Relaxed structures: CdZn2Se3

Films of CdZn2Se3 with (11-20) faces were cut to different thicknesses. Each has the bulk's composition, and bare surfaces. Indices refer to the conventional cell of the ordered crystal (P3m1). The in-plane lattice was held at the bulk's, and all atoms relaxed.

The (11-20) surface of CdZn2Se3 (P3m1), 4.1 Å film, relaxed in r2SCAN (VASP):
12
Lattice="10.1619 0 0 0 7.1072 0 0 0 15.0421" pbc="T T F"
Se 5.644 6.067 6.134
Se 9.296 1.45 6.392
Se 2.441 3.678 6.414
Zn 3.496 5.71 7.139
Cd 6.861 0.989 7.216
Zn 0.206 3.426 7.245
Cd 6.861 4.543 7.826
Zn 0.206 6.98 7.797
Zn 3.496 2.157 7.903
Se 2.441 0.124 8.628
Se 9.296 5.004 8.65
Se 5.644 2.514 8.908

The (11-20) surface of CdZn2Se3 (P3m1), 4.1 Å film, relaxed in PBEsol (Quantum ESPRESSO):
12
Lattice="10.0862 0 0 0 7.061 0 0 0 15.0421" pbc="T T F"
Se 5.606 6.024 6.142
Se 9.23 1.426 6.373
Se 2.42 3.667 6.395
Cd 6.813 0.986 7.21
Zn 0.202 3.393 7.249
Zn 3.466 5.688 7.154
Cd 6.813 4.516 7.832
Zn 0.202 6.923 7.794
Zn 3.466 2.157 7.888
Se 2.42 0.136 8.647
Se 9.23 4.957 8.669
Se 5.606 2.493 8.9

The (11-20) surface of CdZn2Se3 (P3m1), 6.1 Å film, relaxed in r2SCAN (VASP):
18
Lattice="10.1619 0 0 0 7.1072 0 0 0 17.0841" pbc="T T F"
Se 5.746 5.883 6.182
Se 9.468 1.249 6.413
Se 2.504 3.593 6.427
Cd 6.916 1.001 6.776
Zn 3.492 5.716 6.937
Zn 0.199 3.389 6.99
Se 2.471 0.121 8.542
Zn 10.129 0.188 8.542
Zn 3.199 2.528 8.542
Se 5.673 2.476 8.542
Se 9.292 4.924 8.542
Cd 6.584 4.959 8.542
Zn 0.199 3.389 10.094
Zn 3.492 5.716 10.147
Cd 6.916 1.001 10.309
Se 9.468 1.249 10.671
Se 2.504 3.593 10.657
Se 5.746 5.883 10.902

The (11-20) surface of CdZn2Se3 (P3m1), 6.1 Å film, relaxed in PBEsol (Quantum ESPRESSO):
18
Lattice="10.0862 0 0 0 7.061 0 0 0 17.0841" pbc="T T F"
Se 5.707 5.832 6.19
Se 9.404 1.232 6.411
Se 2.487 3.567 6.427
Cd 6.874 0.974 6.807
Zn 0.191 3.366 7.015
Zn 3.46 5.685 6.958
Se 2.45 0.142 8.542
Zn 10.053 0.201 8.542
Zn 3.177 2.535 8.542
Se 5.637 2.46 8.542
Cd 6.524 4.931 8.542
Se 9.211 4.907 8.542
Zn 0.191 3.366 10.07
Zn 3.46 5.685 10.126
Cd 6.874 0.974 10.277
Se 9.404 1.232 10.673
Se 2.487 3.567 10.657
Se 5.707 5.832 10.894

The (11-20) surface of CdZn2Se3 (P3m1), 8.2 Å film, relaxed in r2SCAN (VASP):
24
Lattice="10.1619 0 0 0 7.1072 0 0 0 19.1262" pbc="T T F"
Se 5.699 5.915 6.068
Se 9.47 1.248 6.397
Se 2.518 3.592 6.42
Cd 6.939 0.933 6.872
Zn 3.509 5.697 7.014
Zn 0.245 3.341 7.096
Cd 6.685 4.85 8.258
Zn 0.009 0.116 8.426
Zn 3.265 2.459 8.431
Se 2.485 0.089 8.603
Se 5.72 2.426 8.613
Se 9.346 4.871 8.614
Se 9.346 1.318 10.512
Se 2.485 3.642 10.523
Se 5.72 5.98 10.513
Zn 0.009 3.669 10.7
Zn 3.265 6.013 10.696
Cd 6.685 1.296 10.868
Zn 0.245 6.894 12.03
Zn 3.509 2.144 12.112
Cd 6.939 4.486 12.254
Se 2.518 0.038 12.706
Se 9.47 4.802 12.729
Se 5.699 2.361 13.058

The (11-20) surface of CdZn2Se3 (P3m1), 8.2 Å film, relaxed in PBEsol (Quantum ESPRESSO):
24
Lattice="10.0862 0 0 0 7.061 0 0 0 19.1262" pbc="T T F"
Se 5.661 5.879 6.079
Se 9.397 1.232 6.401
Se 2.504 3.559 6.43
Cd 6.889 0.919 6.918
Zn 3.487 5.655 7.044
Zn 0.242 3.311 7.13
Cd 6.635 4.826 8.257
Zn 0.001 0.117 8.431
Zn 3.243 2.447 8.446
Se 2.463 0.095 8.614
Se 5.683 2.42 8.632
Se 9.269 4.844 8.63
Se 9.269 1.313 10.497
Se 2.463 3.625 10.512
Se 5.683 5.951 10.495
Zn 0.001 3.647 10.695
Zn 3.243 5.978 10.68
Cd 6.635 1.296 10.87
Zn 0.242 6.841 11.997
Zn 3.487 2.125 12.082
Cd 6.889 4.449 12.208
Se 2.504 0.028 12.696
Se 9.397 4.763 12.725
Se 5.661 2.349 13.048
